Relaxed structures: PbHgTe2

In PbHgTe2, every Te atom was replaced by S or Se. Each began in the structure of PbHgTe2, and the atoms and the lattice relaxed within its symmetry.

PbHgTe2 (C2/m), unstable to distortion according to a learned potential, relaxed in r2SCAN (VASP):
{"group": "C2/m", "cell": {"a": 14.841, "b": 4.473, "c": 7.696, "beta": 99.29}, "sites": [["Hg", "4i", 0.1157, 0, 0.8721], ["Pb", "4i", 0.1325, 0.5, 0.3767], ["Te", "2b", 0, 0.5, 0], ["Te", "2c", 0, 0, 0.5], ["Te", "4i", 0.2446, 0.5, 0.7678]]}

PbHgTe2 (C2/m), unstable to distortion according to a learned potential, relaxed in PBEsol (Quantum ESPRESSO):
{"group": "C2/m", "cell": {"a": 14.62, "b": 4.405, "c": 7.561, "beta": 99.6}, "sites": [["Hg", "4i", 0.1156, 0, 0.8722], ["Pb", "4i", 0.1329, 0.5, 0.3768], ["Te", "2b", 0, 0.5, 0], ["Te", "2c", 0, 0, 0.5], ["Te", "4i", 0.2448, 0.5, 0.7709]]}

PbHgTe2 (C2/m), unstable to distortion according to a learned potential, relaxed in WC (SIESTA):
{"group": "C2/m", "cell": {"a": 14.636, "b": 4.416, "c": 7.596, "beta": 99.59}, "sites": [["Hg", "4i", 0.1161, 0, 0.8734], ["Pb", "4i", 0.1336, 0.5, 0.3771], ["Te", "2b", 0, 0.5, 0], ["Te", "2c", 0, 0, 0.5], ["Te", "4i", 0.2433, 0.5, 0.7753]]}

PbHgS2 (C2/m), unstable to distortion according to a learned potential, relaxed in PBEsol (Quantum ESPRESSO):
{"group": "C2/m", "cell": {"a": 13.27, "b": 4.005, "c": 6.945, "beta": 98.19}, "sites": [["Hg", "4i", 0.1222, 0, 0.8778], ["Pb", "4i", 0.1288, 0.5, 0.3713], ["S", "2b", 0, 0.5, 0], ["S", "2c", 0, 0, 0.5], ["S", "4i", 0.2397, 0.5, 0.7673]]}

PbHgS2 (C2/m), unstable to distortion according to a learned potential, relaxed in WC (SIESTA):
{"group": "C2/m", "cell": {"a": 13.315, "b": 4.036, "c": 6.964, "beta": 99.04}, "sites": [["Hg", "4i", 0.1218, 0, 0.8785], ["Pb", "4i", 0.1297, 0.5, 0.3727], ["S", "2b", 0, 0.5, 0], ["S", "2c", 0, 0, 0.5], ["S", "4i", 0.2405, 0.5, 0.7737]]}

PbHgSe2 (C2/m), unstable to distortion according to a learned potential, relaxed in PBEsol (Quantum ESPRESSO):
{"group": "C2/m", "cell": {"a": 13.785, "b": 4.166, "c": 7.162, "beta": 98.71}, "sites": [["Hg", "4i", 0.1196, 0, 0.8755], ["Pb", "4i", 0.1305, 0.5, 0.374], ["Se", "2b", 0, 0.5, 0], ["Se", "2c", 0, 0, 0.5], ["Se", "4i", 0.2423, 0.5, 0.7688]]}

PbHgSe2 (C2/m), unstable to distortion according to a learned potential, relaxed in WC (SIESTA):
{"group": "C2/m", "cell": {"a": 13.827, "b": 4.191, "c": 7.182, "beta": 99.11}, "sites": [["Hg", "4i", 0.1186, 0, 0.8757], ["Pb", "4i", 0.1319, 0.5, 0.3748], ["Se", "2b", 0, 0.5, 0], ["Se", "2c", 0, 0, 0.5], ["Se", "4i", 0.2417, 0.5, 0.7755]]}
